Relaxed structures: SnSTe

Sheets with different numbers of (001) layers were taken from layered SnSTe, stacked as in the bulk. Indices refer to the conventional cell of the ordered crystal (Pm). Each sheet stands free in vacuum, and its atoms and in-plane lattice relaxed.

SnSTe (Pm), relaxed in PBE+D3(BJ) (VASP):
{"group": "Pm", "cell": {"a": 6.732, "b": 3.864, "c": 12.197, "beta": 90.5}, "sites": [["S", "1a", 0.5074, 0, 0.502], ["S", "1b", 0.3243, 0.5, 0.7532], ["S", "1b", 0.6612, 0.5, 0.2645], ["S", "1b", 0.9999, 0.5, 0.4957], ["Sn", "1a", 0.1718, 0, 0.8733], ["Sn", "1a", 0.8289, 0, 0.3773], ["Sn", "1b", 0.3435, 0.5, 0.3857], ["Sn", "1b", 0.6579, 0.5, 0.8565], ["Te", "1a", 0.1685, 0, 0.2252], ["Te", "1a", 0.516, 0, 0.0235], ["Te", "1a", 0.845, 0, 0.7124], ["Te", "1b", 0.9757, 0.5, 0.0308]]}

A sheet of SnSTe (Pm), 1 layer, relaxed in PBE+D3(BJ) (VASP):
12
Lattice="3.8355 0 0 0 6.7262 0 0 0 22.6321" pbc="T T F"
Te 0 5.672 6.427
S 1.918 2.205 6.934
Sn 1.918 4.43 8.245
Sn 0 1.148 8.387
Te 0 3.424 10.251
Te 1.918 6.591 10.281
Te 0 1.108 12.834
S 1.918 4.445 13.29
Sn 0 5.556 14.7
Sn 1.918 2.282 14.759
S 1.918 6.696 16.118
S 0 3.371 16.171

A sheet of SnSTe (Pm), 2 layers, relaxed in PBE+D3(BJ) (VASP):
24
Lattice="3.848 0 0 0 6.7187 0 0 0 34.8296" pbc="T T F"
Te 0 5.594 6.383
S 1.924 2.104 6.905
Sn 1.924 4.342 8.171
Sn 0 1.06 8.371
Te 0 3.367 10.209
Te 1.924 6.467 10.267
Te 0 1.056 12.732
S 1.924 4.376 13.201
Sn 0 5.488 14.588
Sn 1.924 2.222 14.672
S 1.924 6.634 16.032
S 0 3.313 16.098
Te 0 5.623 18.711
S 1.924 2.163 19.2
Sn 1.924 4.386 20.506
Sn 0 1.107 20.651
Te 0 3.388 22.515
Te 1.924 6.541 22.565
Te 0 1.083 25.086
S 1.924 4.414 25.542
Sn 1.924 2.257 27.015
Sn 0 5.527 26.952
S 0 3.348 28.424
S 1.924 6.666 28.37
